Ag6InBi (Pmm2)

The starting structure is that of Ag3Sn (Pmmn), with Sn replaced by equal parts of In and Bi in one ordered arrangement.

How was it computed?
We optimised the atoms and lattice with plane-wave PBE, keeping the symmetry. For comparison we relaxed it with the machine-learned potential PET-MAD-S 1.6.

Computing times, on virtual CPUs of a shared Intel Xeon (Granite Rapids) server
Method | k-points | One run
PBE | 8×7×8 | 3.1 min on 2 CPUs
r2SCAN | 8×7×8 | 6.7 min on 2 CPUs
PET-MAD-S 1.6 | n/a | under 1 s on 1 CPU
One run is the wall time to compute the 8-atom cell from scratch, at fixed geometry with those k-points, plus any analysis of its bands, orbitals and charges, which differs between methods.

The density of states is a broadened average over interpolated bands, and can be 20% or more from the value at the Fermi level itself.

What does the calculation predict?
Method | Formation energy (eV/atom) | Volume per atom (Å³) | Bulk modulus (GPa) | Density of states at E_F (states/eV per atom)
PBE | 0.001 | 20.05 | n/a | 0.31
PET-MAD-S 1.6 | 0.027 | 19.55 | 74 | n/a

It has no band gap in PBE.

What is known of its stability?
At 0 K, PET-MAD-S 1.6 finds no imaginary vibration in a supercell of 64 atoms.

Where are the atoms?
The crystal is orthorhombic (Pmm2). Its primitive cell in POSCAR format:
Ag6InBi
1.0
4.8879 0 0
0 6.2012 0
0 0 5.2914
Ag In Bi
6 1 1
Direct
0.5 0 0.6711
0 0.5 0.3035
0 0.2384 0.843
0.5 0.2391 0.1651
0 0.7616 0.843
0.5 0.7609 0.1651
0 0 0.3411
0.5 0.5 0.6681